Relaxed structures: AgCd2InSe4

In AgCd2InSe4, one In atom in 4 was replaced by Ga, Zr or Pb. All runs used one cell of 32 atoms, in which the atoms and the lattice relaxed.

AgCd2InSe4 (I-42m), relaxed in revPBE0 (our DFT code):
{"group": "I-42m", "cell": {"a": 6.204, "c": 12.148}, "sites": [["Ag", "2a", 0, 0, 0], ["Cd", "4d", 0, 0.5, 0.25], ["In", "2b", 0, 0, 0.5], ["Se", "8i", 0.2437, 0.2437, 0.3766]]}

AgCd2InSe4 (I-42m), relaxed in LDA (CP2K):
{"group": "I-42m", "cell": {"a": 6.034, "c": 11.917}, "sites": [["Ag", "2a", 0, 0, 0], ["Cd", "4d", 0, 0.5, 0.25], ["In", "2b", 0, 0, 0.5], ["Se", "8i", 0.2497, 0.2497, 0.8774]]}

Ga substituting for In in AgCd2InSe4 (I-42m), 1 in 4, relaxed in r2SCAN (our DFT code):
{"group": "I-4m2", "cell": {"a": 8.675, "c": 23.862}, "sites": [["Ag", "4e", 0, 0, 0.2544], ["Ag", "4f", 0, 0.5, 0.5019], ["Cd", "16j", 0.2457, 0.2466, 0.1233], ["Ga", "2a", 0, 0, 0], ["In", "2b", 0, 0, 0.5], ["In", "2c", 0, 0.5, 0.25], ["In", "2d", 0, 0.5, 0.75], ["Se", "8i", 0, 0.2322, 0.9428], ["Se", "8i", 0, 0.2473, 0.4387], ["Se", "8i", 0, 0.2505, 0.1895], ["Se", "8i", 0, 0.2578, 0.6857]]}

Ga substituting for In in AgCd2InSe4 (I-42m), 1 in 4, relaxed in PBEsol (our DFT code):
{"group": "I-4m2", "cell": {"a": 8.574, "c": 23.786}, "sites": [["Ag", "4e", 0, 0, 0.254], ["Ag", "4f", 0, 0.5, 0.5016], ["Cd", "16j", 0.2459, 0.2466, 0.1235], ["Ga", "2a", 0, 0, 0], ["In", "2b", 0, 0, 0.5], ["In", "2c", 0, 0.5, 0.25], ["In", "2d", 0, 0.5, 0.75], ["Se", "8i", 0, 0.2359, 0.9429], ["Se", "8i", 0, 0.2474, 0.1896], ["Se", "8i", 0, 0.2504, 0.4388], ["Se", "8i", 0, 0.2542, 0.686]]}

Ga substituting for In in AgCd2InSe4 (I-42m), 1 in 4, relaxed in HSE06 (our DFT code):
{"group": "I-4m2", "cell": {"a": 8.688, "c": 23.941}, "sites": [["Ag", "4e", 0, 0, 0.2538], ["Ag", "4f", 0, 0.5, 0.5012], ["Cd", "16j", 0.2461, 0.2467, 0.1234], ["Ga", "2a", 0, 0, 0], ["In", "2b", 0, 0, 0.5], ["In", "2c", 0, 0.5, 0.25], ["In", "2d", 0, 0.5, 0.75], ["Se", "8i", 0, 0.2317, 0.9426], ["Se", "8i", 0, 0.2458, 0.4386], ["Se", "8i", 0, 0.2522, 0.1892], ["Se", "8i", 0, 0.2585, 0.6859]]}

Ga substituting for In in AgCd2InSe4 (I-42m), 1 in 4, relaxed in revPBE0 (our DFT code):
{"group": "I-4m2", "cell": {"a": 8.751, "c": 24.078}, "sites": [["Ag", "4e", 0, 0, 0.2537], ["Ag", "4f", 0, 0.5, 0.501], ["Cd", "16j", 0.2461, 0.2468, 0.1234], ["Ga", "2a", 0, 0, 0], ["In", "2b", 0, 0, 0.5], ["In", "2c", 0, 0.5, 0.25], ["In", "2d", 0, 0.5, 0.75], ["Se", "8i", 0, 0.2306, 0.9425], ["Se", "8i", 0, 0.2446, 0.4385], ["Se", "8i", 0, 0.2534, 0.1891], ["Se", "8i", 0, 0.2596, 0.6858]]}

Ga substituting for In in AgCd2InSe4 (I-42m), 1 in 4, relaxed in LDA (CP2K):
{"group": "I-4m2", "cell": {"a": 8.502, "c": 23.665}, "sites": [["Ag", "4e", 0, 0, 0.254], ["Ag", "4f", 0, 0.5, 0.5017], ["Cd", "16j", 0.2459, 0.2466, 0.1235], ["Ga", "2a", 0, 0, 0], ["In", "2b", 0, 0, 0.5], ["In", "2c", 0, 0.5, 0.25], ["In", "2d", 0, 0.5, 0.75], ["Se", "8i", 0, 0.2367, 0.9429], ["Se", "8i", 0, 0.2465, 0.1897], ["Se", "8i", 0, 0.2514, 0.4389], ["Se", "8i", 0, 0.2534, 0.6861]]}

Zr substituting for In in AgCd2InSe4 (I-42m), 1 in 4, spin-polarized, relaxed in r2SCAN (our DFT code):
{"group": "I-4m2", "cell": {"a": 8.688, "c": 24.303}, "sites": [["Ag", "4e", 0, 0, 0.2496], ["Ag", "4f", 0, 0.5, 0.5005], ["Cd", "16j", 0.247, 0.2493, 0.3743], ["In", "2b", 0, 0, 0.5], ["In", "2c", 0, 0.5, 0.25], ["In", "2d", 0, 0.5, 0.75], ["Se", "8i", 0, 0.2419, 0.9383], ["Se", "8i", 0, 0.2471, 0.4389], ["Se", "8i", 0, 0.2533, 0.6886], ["Se", "8i", 0, 0.2535, 0.1884], ["Zr", "2a", 0, 0, 0]]}

Zr substituting for In in AgCd2InSe4 (I-42m), 1 in 4, spin-polarized, relaxed in PBEsol (our DFT code):
{"group": "I-4m2", "cell": {"a": 8.605, "c": 24.124}, "sites": [["Ag", "4e", 0, 0, 0.2511], ["Ag", "4f", 0, 0.5, 0.5003], ["Cd", "16j", 0.2464, 0.251, 0.3742], ["In", "2b", 0, 0, 0.5], ["In", "2c", 0, 0.5, 0.25], ["In", "2d", 0, 0.5, 0.75], ["Se", "8i", 0, 0.2434, 0.9395], ["Se", "8i", 0, 0.2485, 0.189], ["Se", "8i", 0, 0.2505, 0.4392], ["Se", "8i", 0, 0.2512, 0.6878], ["Zr", "2a", 0, 0, 0]]}

Zr substituting for In in AgCd2InSe4 (I-42m), 1 in 4, spin-polarized, relaxed in HSE06 (our DFT code):
{"group": "I-4m2", "cell": {"a": 8.706, "c": 24.335}, "sites": [["Ag", "4e", 0, 0, 0.2491], ["Ag", "4f", 0, 0.5, 0.5], ["Cd", "16j", 0.2474, 0.2489, 0.3743], ["In", "2b", 0, 0, 0.5], ["In", "2c", 0, 0.5, 0.25], ["In", "2d", 0, 0.5, 0.75], ["Se", "8i", 0, 0.2414, 0.9379], ["Se", "8i", 0, 0.2454, 0.4387], ["Se", "8i", 0, 0.2543, 0.6888], ["Se", "8i", 0, 0.2554, 0.1882], ["Zr", "2a", 0, 0, 0]]}

Zr substituting for In in AgCd2InSe4 (I-42m), 1 in 4, spin-polarized, relaxed in revPBE0 (our DFT code):
{"group": "I-4m2", "cell": {"a": 8.769, "c": 24.47}, "sites": [["Ag", "4e", 0, 0, 0.249], ["Ag", "4f", 0, 0.5, 0.0002], ["Cd", "16j", 0.2476, 0.2488, 0.3743], ["In", "2b", 0, 0, 0.5], ["In", "2c", 0, 0.5, 0.25], ["In", "2d", 0, 0.5, 0.75], ["Se", "8i", 0, 0.2403, 0.9378], ["Se", "8i", 0, 0.2442, 0.4385], ["Se", "8i", 0, 0.2554, 0.6888], ["Se", "8i", 0, 0.2566, 0.1882], ["Zr", "2a", 0, 0, 0]]}

Zr substituting for In in AgCd2InSe4 (I-42m), 1 in 4, spin-polarized, relaxed in LDA (CP2K):
{"group": "I-4m2", "cell": {"a": 8.532, "c": 23.995}, "sites": [["Ag", "4e", 0, 0, 0.2513], ["Ag", "4f", 0, 0.5, 0.5005], ["Cd", "16j", 0.2466, 0.2511, 0.3743], ["In", "2b", 0, 0, 0.5], ["In", "2c", 0, 0.5, 0.25], ["In", "2d", 0, 0.5, 0.75], ["Se", "8i", 0, 0.2441, 0.9396], ["Se", "8i", 0, 0.2476, 0.1891], ["Se", "8i", 0, 0.2504, 0.6879], ["Se", "8i", 0, 0.2513, 0.4393], ["Zr", "2a", 0, 0, 0]]}

Pb substituting for In in AgCd2InSe4 (I-42m), 1 in 4, relaxed in r2SCAN (our DFT code):
{"group": "I-4m2", "cell": {"a": 8.711, "c": 24.34}, "sites": [["Ag", "4e", 0, 0, 0.245], ["Ag", "4f", 0, 0.5, 0.0019], ["Cd", "16j", 0.2448, 0.2475, 0.6266], ["In", "2b", 0, 0, 0.5], ["In", "2c", 0, 0.5, 0.25], ["In", "2d", 0, 0.5, 0.75], ["Pb", "2a", 0, 0, 0], ["Se", "8i", 0, 0.2445, 0.4379], ["Se", "8i", 0, 0.2491, 0.6917], ["Se", "8i", 0, 0.2575, 0.187], ["Se", "8i", 0, 0.2636, 0.9343]]}

Pb substituting for In in AgCd2InSe4 (I-42m), 1 in 4, relaxed in PBEsol (our DFT code):
{"group": "I-4m2", "cell": {"a": 8.616, "c": 24.207}, "sites": [["Ag", "4e", 0, 0, 0.2457], ["Ag", "4f", 0, 0.5, 0.0022], ["Cd", "16j", 0.2452, 0.2479, 0.6265], ["In", "2b", 0, 0, 0.5], ["In", "2c", 0, 0.5, 0.25], ["In", "2d", 0, 0.5, 0.75], ["Pb", "2a", 0, 0, 0], ["Se", "8i", 0, 0.2463, 0.6915], ["Se", "8i", 0, 0.2477, 0.438], ["Se", "8i", 0, 0.2538, 0.1873], ["Se", "8i", 0, 0.2664, 0.9348]]}

Pb substituting for In in AgCd2InSe4 (I-42m), 1 in 4, relaxed in HSE06 (our DFT code):
{"group": "I-4m2", "cell": {"a": 8.725, "c": 24.406}, "sites": [["Ag", "4e", 0, 0, 0.2456], ["Ag", "4f", 0, 0.5, 0.0017], ["Cd", "16j", 0.2452, 0.2475, 0.6266], ["In", "2b", 0, 0, 0.5], ["In", "2c", 0, 0.5, 0.25], ["In", "2d", 0, 0.5, 0.75], ["Pb", "2a", 0, 0, 0], ["Se", "8i", 0, 0.2434, 0.4379], ["Se", "8i", 0, 0.2508, 0.6913], ["Se", "8i", 0, 0.2584, 0.1871], ["Se", "8i", 0, 0.2614, 0.9343]]}

Pb substituting for In in AgCd2InSe4 (I-42m), 1 in 4, relaxed in LDA (CP2K):
{"group": "I-4m2", "cell": {"a": 8.545, "c": 24.033}, "sites": [["Ag", "4e", 0, 0, 0.2466], ["Ag", "4f", 0, 0.5, 0.0024], ["Cd", "16j", 0.2461, 0.2486, 0.6262], ["In", "2b", 0, 0, 0.5], ["In", "2c", 0, 0.5, 0.25], ["In", "2d", 0, 0.5, 0.75], ["Pb", "2a", 0, 0, 0], ["Se", "8i", 0, 0.2463, 0.6911], ["Se", "8i", 0, 0.2484, 0.438], ["Se", "8i", 0, 0.2523, 0.1876], ["Se", "8i", 0, 0.2646, 0.9359]]}
